Crystal record: LiAgMnO2 (C2/c)

The starting structure is that of KNaZnO2 (C2/c), with Zn replaced by Mn, K replaced by Ag, and Na replaced by Li.

VASP relaxed the atoms and the lattice in PBE+U, with PBE PAW potentials (Li_sv, O, Mn_pv, Ag), a 520 eV cutoff, Gaussian smearing of 0.05 eV, U = 3.9 eV on Mn d and 5×5×6 k-points along the computed cell's own vectors. r2SCAN was run once at that geometry, with no U, from the same starting spins. The spins are collinear and spin–orbit coupling is left out, so no moment has an orbital part. An atom's moment is the part within a sphere round it, so the atoms' moments needn't add up to the cell's. In a test, such moments on V to Ni lay typically 0.2 to 0.4 μB from measured ordered moments. In a test, a search of spin orders like the one below ended with antiparallel spins for three in four known antiferromagnets, and with parallel ones for seven in eight ferromagnets.

Computing times, on virtual CPUs of a shared Intel Xeon server
Method | k-points | Work | Runs | Total CPU time
PBE+U (VASP) | 5×5×6 | 1 cell of 10 atoms, relaxed | 11 | 1.7 h
r2SCAN (VASP) | 5×5×6 | 1 cell of 10 atoms, fixed geometry | 1 | 16 min
A total includes any relaxation, mostly from another method's geometry, and further runs for band edges, spin states, other properties or references, whose cells and meshes can differ.

The atoms moved far, or the cell changed much in shape, as it relaxed. So its bonds may not be those of the starting structure. The PBE+U formation energy is against the pure elements, each relaxed by the same method but with no U on Mn. It includes the fitted corrections of Wang et al. (2021) that the Materials Project uses: −0.687 eV for each O and −1.668 eV for each Mn. In a test on known compounds, such values lay typically 0.05 eV per atom from measured enthalpies, and over 0.18 in one case of ten. It doesn't show whether the crystal is stable against other compounds.

The crystal is monoclinic (C2/c). Its 10-atom cell in POSCAR format:
LiAgMnO2
1.0
3.6881 -4.6456 -0.1851
3.6881 4.6456 -0.1851
-3.7091 0 3.9219
Li O Mn Ag
2 4 2 2
Direct
0.7787 0.2213 0.75
0.2213 0.7787 0.25
0.8329 0.5771 0.1596
0.4229 0.1671 0.3404
0.5771 0.8329 0.6596
0.1671 0.4229 0.8404
0.5267 0.4733 0.25
0.4733 0.5267 0.75
0.8544 0.1456 0.25
0.1456 0.8544 0.75

Spin moments in μB, in the same order of atoms:
PBE+U: 0.00 0.00 0.01 0.01 −0.01 −0.01 4.46 −4.46 −0.01 0.01
r2SCAN: 0.00 0.00 0.01 0.01 −0.01 −0.01 4.29 −4.29 −0.02 0.02

Net spin moment of the 10-atom cell: PBE+U gives 0.00 μB, r2SCAN gives 0.00 μB
Formation energy: PBE+U gives −1.414 eV/atom
Volume: PBE+U gives 12.80 Å³ per atom

In PBE+U the state given has antiparallel spins that cancel, and a gap at the computed k-points. Its spins started with sizes of 5 μB on Mn. The crystal was first relaxed from a start with parallel spins, and two other patterns of signs were then tried at that geometry. The lower lay 125 meV per atom of Mn below the first state, so it was relaxed in its turn and is the one given. The first had parallel spins, with a net moment of 10.00 μB for this cell. An order that wasn't tried may lie lower. The relaxation kept the symmetry of the atoms and their starting spins. Any distortions of under 0.02 Å were then averaged out.